Relaxed structures: LaInSTe

In LaInSTe, every S atom was replaced by O or Se. Each began in the structure of LaInSTe, and the atoms and the lattice relaxed within its symmetry.

LaInSTe (R3m), relaxed in PBEsol (VASP):
{"group": "R3m", "cell": {"a": 4.378, "c": 22.722}, "sites": [["In", "3a", 0, 0, 0.9999], ["La", "3a", 0, 0, 0.489], ["S", "3a", 0, 0, 0.7663], ["Te", "3a", 0, 0, 0.2448]]}

LaInSeTe (R3m), held on the lattice of LaInSTe, relaxed in PBEsol (VASP):
{"group": "R3m", "cell": {"a": 4.378, "c": 22.722}, "sites": [["In", "3a", 0, 0, 0.0018], ["La", "3a", 0, 0, 0.4932], ["Se", "3a", 0, 0, 0.7593], ["Te", "3a", 0, 0, 0.2457]]}
